MgGe2TeO6 (Fm-3m)

This crystal was modelled from MgPb2TeO6 (Fm-3m) by replacing Pb by Ge.

How was it computed?
VASP relaxed the cell in PBE, with PBE PAW potentials (O, Mg, Ge_d, Te), a 520 eV cutoff, Gaussian smearing of 0.1 eV. That geometry also served for the hybrid HSE06 (our DFT code). A copy was also relaxed with the machine-learned potential SevenNet-l3i5 and r2SCAN (our DFT code).

Computing times, on virtual CPUs of a shared Intel Xeon (Granite Rapids) server
Method | k-points | One run
PBE (VASP) | 7×7×7 | not given
r2SCAN (our DFT code) | 7×7×7 | 25 s on 1 CPU
HSE06 (our DFT code) | 4×4×4 | 2.4 min on 1 CPU
SevenNet-l3i5 | n/a | 1.2 s on 1 CPU
One run is the wall time to compute the 10-atom cell from scratch, at fixed geometry with those k-points, plus any analysis of its bands, orbitals and charges, which differs between methods.

A machine-learned potential finds that this structure, once disturbed, distorts and gains at least 199 meV per atom. Spin-orbit coupling is left out of the properties listed below, though the crystal holds Te.

Where are the atoms?
Cubic, Fm-3m (No. 225), with a = 7.861 Å
O 24e (0, 0, 0.256)
Mg 4a (0, 0, 0)
Te 4b (0, 0, 1/2)
Ge 8c (1/4, 1/4, 1/4)

Mg has 6 O at 2.01 Å; Te has 6 O at 1.92 Å.

What is known of its stability?
At 0 K, r2SCAN finds it unstable, with imaginary vibration at the zone centre (down to 248i cm⁻¹).

What does the calculation predict?
Band gap (eV): PBE gives 2.02, HSE06 gives 3.31, r2SCAN gives 2.47
Formation energy (eV/atom): PBE gives −1.136, SevenNet-l3i5 gives −1.099, r2SCAN gives −1.175
Volume per atom (Å³): PBE gives 12.14, SevenNet-l3i5 gives 11.90, r2SCAN gives 11.78
Harmonic-mean electron mass (m_e): PBE gives 0.336, r2SCAN gives 0.340
Highest TO phonon at Γ (cm⁻¹): SevenNet-l3i5 gives 865, r2SCAN gives 849

In PBE the gap is nearly direct; the valence edge is mainly O p; the conduction edge is mainly Ge p.